Relaxed structures: Cs5CuO2Te

Hydrostatic pressure was applied to Cs5CuO2Te. The atoms and the lattice relaxed at each pressure.

Cs5CuO2Te (P4/mmm), relaxed in LDA+U (GPAW):
{"group": "P4/mmm", "cell": {"a": 5.77, "c": 9.298}, "sites": [["Cs", "1a", 0, 0, 0], ["Cs", "4i", 0, 0.5, 0.2705], ["Cu", "1b", 0, 0, 0.5], ["O", "2g", 0, 0, 0.3092], ["Te", "1c", 0.5, 0.5, 0]]}

Cs5CuO2Te (P4/mmm), relaxed in r2SCAN+D3(BJ)-ATM (our DFT code):
{"group": "P4/mmm", "cell": {"a": 5.936, "c": 9.496}, "sites": [["Cs", "1a", 0, 0, 0], ["Cs", "4i", 0, 0.5, 0.2744], ["Cu", "1b", 0, 0, 0.5], ["O", "2g", 0, 0, 0.312], ["Te", "1c", 0.5, 0.5, 0]]}

Cs5CuO2Te (P4/mmm), at 0.5 GPa, relaxed in r2SCAN (our DFT code):
{"group": "P4/mmm", "cell": {"a": 5.92, "c": 9.478}, "sites": [["Cs", "1a", 0, 0, 0], ["Cs", "4i", 0, 0.5, 0.2744], ["Cu", "1b", 0, 0, 0.5], ["O", "2g", 0, 0, 0.3118], ["Te", "1c", 0.5, 0.5, 0]]}

Cs5CuO2Te (P4/mmm), at 0.5 GPa, relaxed in PBEsol (our DFT code):
{"group": "P4/mmm", "cell": {"a": 5.838, "c": 9.34}, "sites": [["Cs", "1a", 0, 0, 0], ["Cs", "4i", 0, 0.5, 0.2725], ["Cu", "1b", 0, 0, 0.5], ["O", "2g", 0, 0, 0.3094], ["Te", "1c", 0.5, 0.5, 0]]}

Cs5CuO2Te (P4/mmm), at 0.5 GPa, relaxed in LDA+U (GPAW):
{"group": "P4/mmm", "cell": {"a": 5.728, "c": 9.252}, "sites": [["Cs", "1a", 0, 0, 0], ["Cs", "4i", 0, 0.5, 0.2708], ["Cu", "1b", 0, 0, 0.5], ["O", "2g", 0, 0, 0.3087], ["Te", "1c", 0.5, 0.5, 0]]}

Cs5CuO2Te (P4/mmm), at 0.5 GPa, relaxed in r2SCAN+D3(BJ)-ATM (our DFT code):
{"group": "P4/mmm", "cell": {"a": 5.886, "c": 9.438}, "sites": [["Cs", "1a", 0, 0, 0], ["Cs", "4i", 0, 0.5, 0.2746], ["Cu", "1b", 0, 0, 0.5], ["O", "2g", 0, 0, 0.3113], ["Te", "1c", 0.5, 0.5, 0]]}

Cs5CuO2Te (P4/mmm), at 1 GPa, relaxed in r2SCAN (our DFT code):
{"group": "P4/mmm", "cell": {"a": 5.873, "c": 9.423}, "sites": [["Cs", "1a", 0, 0, 0], ["Cs", "4i", 0, 0.5, 0.2747], ["Cu", "1b", 0, 0, 0.5], ["O", "2g", 0, 0, 0.3111], ["Te", "1c", 0.5, 0.5, 0]]}

Cs5CuO2Te (P4/mmm), at 1 GPa, relaxed in PBEsol (our DFT code):
{"group": "P4/mmm", "cell": {"a": 5.793, "c": 9.29}, "sites": [["Cs", "1a", 0, 0, 0], ["Cs", "4i", 0, 0.5, 0.2727], ["Cu", "1b", 0, 0, 0.5], ["O", "2g", 0, 0, 0.3087], ["Te", "1c", 0.5, 0.5, 0]]}

Cs5CuO2Te (P4/mmm), at 1 GPa, relaxed in LDA+U (GPAW):
{"group": "P4/mmm", "cell": {"a": 5.691, "c": 9.209}, "sites": [["Cs", "1a", 0, 0, 0], ["Cs", "4i", 0, 0.5, 0.2711], ["Cu", "1b", 0, 0, 0.5], ["O", "2g", 0, 0, 0.3081], ["Te", "1c", 0.5, 0.5, 0]]}

Cs5CuO2Te (P4/mmm), at 1 GPa, relaxed in r2SCAN+D3(BJ)-ATM (our DFT code):
{"group": "P4/mmm", "cell": {"a": 5.842, "c": 9.386}, "sites": [["Cs", "1a", 0, 0, 0], ["Cs", "4i", 0, 0.5, 0.2749], ["Cu", "1b", 0, 0, 0.5], ["O", "2g", 0, 0, 0.3106], ["Te", "1c", 0.5, 0.5, 0]]}

Cs5CuO2Te (P4/mmm), at 1.5 GPa, relaxed in r2SCAN (our DFT code):
{"group": "P4/mmm", "cell": {"a": 5.832, "c": 9.373}, "sites": [["Cs", "1a", 0, 0, 0], ["Cs", "4i", 0, 0.5, 0.2749], ["Cu", "1b", 0, 0, 0.5], ["O", "2g", 0, 0, 0.3104], ["Te", "1c", 0.5, 0.5, 0]]}

Cs5CuO2Te (P4/mmm), at 1.5 GPa, relaxed in PBEsol (our DFT code):
{"group": "P4/mmm", "cell": {"a": 5.752, "c": 9.243}, "sites": [["Cs", "1a", 0, 0, 0], ["Cs", "4i", 0, 0.5, 0.273], ["Cu", "1b", 0, 0, 0.5], ["O", "2g", 0, 0, 0.3081], ["Te", "1c", 0.5, 0.5, 0]]}

Cs5CuO2Te (P4/mmm), at 1.5 GPa, relaxed in LDA+U (GPAW):
{"group": "P4/mmm", "cell": {"a": 5.657, "c": 9.168}, "sites": [["Cs", "1a", 0, 0, 0], ["Cs", "4i", 0, 0.5, 0.2714], ["Cu", "1b", 0, 0, 0.5], ["O", "2g", 0, 0, 0.3076], ["Te", "1c", 0.5, 0.5, 0]]}

Cs5CuO2Te (P4/mmm), at 1.5 GPa, relaxed in r2SCAN+D3(BJ)-ATM (our DFT code):
{"group": "P4/mmm", "cell": {"a": 5.802, "c": 9.337}, "sites": [["Cs", "1a", 0, 0, 0], ["Cs", "4i", 0, 0.5, 0.2752], ["Cu", "1b", 0, 0, 0.5], ["O", "2g", 0, 0, 0.31], ["Te", "1c", 0.5, 0.5, 0]]}
